Computed properties of YCuS2 (P3m1)

YCuS2 was built from YCuSe2 (C2/m; itself a constructed crystal) by replacing Se by S, then relaxing it anew from a structure of space group P3m1.

We optimised the atoms and lattice with plane-wave HSE06 in our DFT code, keeping the symmetry. For comparison we relaxed it with r2SCAN (our DFT code) and the machine-learned potential SevenNet-l3i5.

Computing times, on virtual CPUs of a shared AMD EPYC server
Method | k-points | One run
HSE06 (our DFT code) | 8×8×5 | 84 s on 2 CPUs
HSE06 (VASP) | 4×4×3 | not given
r2SCAN (our DFT code) | 8×8×5 | 36 s on 1 CPU
OFR2 (VASP) | 8×8×5 | not given
mBJ (VASP) | 8×8×5 | not given
DD-r2SCANH (our DFT code) | 5×5×3 | 34 s on 1 CPU
SevenNet-l3i5 | n/a | under 1 s on 1 CPU
One run is the wall time to compute the 4-atom cell from scratch, at fixed geometry with those k-points, plus any analysis of its bands, orbitals and charges, which differs between methods. One run of DD-r2SCANH (our DFT code) leaves out the run for its permittivity. Semilocal runs correct the energies, forces and stresses of HSE06 (VASP) for a coarse k-mesh, and a single run's time leaves them out.

The formation energy's elemental references include the S8 molecule.

The crystal is trigonal (P3m1). Its primitive cell in POSCAR format:
YCuS2
1.0
3.9287 0 0
-1.9644 3.4024 0
0 0 6.1595
Cu S Y
1 2 1
Direct
0.3333 0.6667 0.3932
0.3333 0.6667 0.7675
0.6667 0.3333 0.2634
0 0 0.9964

Y has 6 S at 2.67 to 2.80 Å; Cu has 4 S at 2.31 to 2.41 Å.

Property | HSE06 | r2SCAN | SevenNet-l3i5
Band gap (eV) | 2.48 | 1.58 | n/a
Formation energy (eV/atom) | −1.612 | −1.627 | −1.382
Volume per atom (Å³) | 20.58 | 20.25 | 20.43
Bulk modulus (GPa) | n/a | n/a | 76
Harmonic-mean electron mass (m_e) | n/a | 0.763 | n/a
Harmonic-mean hole mass (m_e) | n/a | 0.55 | n/a

In HSE06 the gap is indirect; the valence edge is mainly Cu d and S p. mBJ in the program VASP disagrees on the harmonic-mean hole mass, giving 1.15 m_e.

A sample of this composition has been made, with a cell that fits Pnma (Lauxmann-Melchinger, 2006).

At 0 K, PBEsol in our DFT code finds no imaginary vibration at the zone centre. In HSE06 another structure, of space group C2/m, lies 6 meV/atom lower.